Relaxed structures: Co3AuSn2

In Co3AuSn2, the spins of the Co atoms were started parallel, alternating in sign from one plane of Co to the next, or absent. Indices refer to the conventional cell of the ordered crystal (P-3m1). The atoms, the lattice and the sizes of the moments relaxed in each state.

Co3AuSn2 (P-3m1), spins ferromagnetic, relaxed in PBEsol (VASP):
{"group": "P-3m1", "cell": {"a": 4.304, "c": 5.344}, "sites": [["Au", "1b", 0, 0, 0.5], ["Co", "1a", 0, 0, 0], ["Co", "2d", "1/3", "2/3", 0.7048], ["Sn", "2d", "1/3", "2/3", 0.1959]]}

Co3AuSn2 (started in P-3m1), spins alternating (11-20) planes, relaxed in PBEsol (VASP):
{"group": "C2/m", "cell": {"a": 7.386, "b": 4.321, "c": 5.357, "beta": 91.16}, "sites": [["Au", "2c", 0, 0, 0.5], ["Co", "2a", 0, 0, 0], ["Co", "4i", 0.1669, 0.5, 0.7102], ["Sn", "4i", 0.1671, 0.5, 0.1971]]}

Co3AuSn2 (P-3m1), no spin, relaxed in PBEsol (VASP):
{"group": "P-3m1", "cell": {"a": 4.288, "c": 5.357}, "sites": [["Au", "1b", 0, 0, 0.5], ["Co", "1a", 0, 0, 0], ["Co", "2d", "1/3", "2/3", 0.7117], ["Sn", "2d", "1/3", "2/3", 0.1975]]}
